Relaxed structures: NiTe2

In NiTe2, every Ni atom was replaced by Rh, Pd or Pt. Each began in the structure of NiTe2, and the atoms and the lattice relaxed within its symmetry.

NiTe2 (P-3m1), relaxed in vdW-DF2 (SIESTA):
{"group": "P-3m1", "cell": {"a": 4.051, "c": 5.826}, "sites": [["Ni", "1a", 0, 0, 0], ["Te", "2d", "1/3", "2/3", 0.2403]]}

RhTe2 (P-3m1), relaxed in LDA (Quantum ESPRESSO):
{"group": "P-3m1", "cell": {"a": 3.897, "c": 5.257}, "sites": [["Rh", "1a", 0, 0, 0], ["Te", "2d", "1/3", "2/3", 0.2607]]}

RhTe2 (P-3m1), relaxed in vdW-DF2 (SIESTA) (doubtful: it relaxed to a cell whose proportions differ from the given one's by over 8%):
{"group": "P-3m1", "cell": {"a": 4.089, "c": 6.08}, "sites": [["Rh", "1a", 0, 0, 0], ["Te", "2d", "1/3", "2/3", 0.245]]}

PdTe2 (P-3m1), relaxed in vdW-DF2 (SIESTA):
{"group": "P-3m1", "cell": {"a": 4.263, "c": 5.694}, "sites": [["Pd", "1a", 0, 0, 0], ["Te", "2d", "1/3", "2/3", 0.2586]]}

PtTe2 (P-3m1), relaxed in vdW-DF2 (SIESTA) (doubtful: it relaxed to a cell whose proportions differ from the given one's by over 8%):
{"group": "P-3m1", "cell": {"a": 4.207, "c": 6.066}, "sites": [["Pt", "1a", 0, 0, 0], ["Te", "2d", "1/3", "2/3", 0.2436]]}

RhTe2 (P-3m1), held on the lattice of NiTe2, relaxed in PBE+D3(BJ) (VASP):
{"group": "P-3m1", "cell": {"a": 3.837, "c": 5.121}, "sites": [["Rh", "1a", 0, 0, 0], ["Te", "2d", "1/3", "2/3", 0.271]]}

RhTe2 (P-3m1), held on the lattice of NiTe2, relaxed in LDA (Quantum ESPRESSO):
{"group": "P-3m1", "cell": {"a": 3.814, "c": 5.098}, "sites": [["Rh", "1a", 0, 0, 0], ["Te", "2d", "1/3", "2/3", 0.2715]]}

RhTe2 (P-3m1), held on the lattice of NiTe2, relaxed in vdW-DF2 (SIESTA):
{"group": "P-3m1", "cell": {"a": 4.053, "c": 5.83}, "sites": [["Rh", "1a", 0, 0, 0], ["Te", "2d", "1/3", "2/3", 0.2535]]}
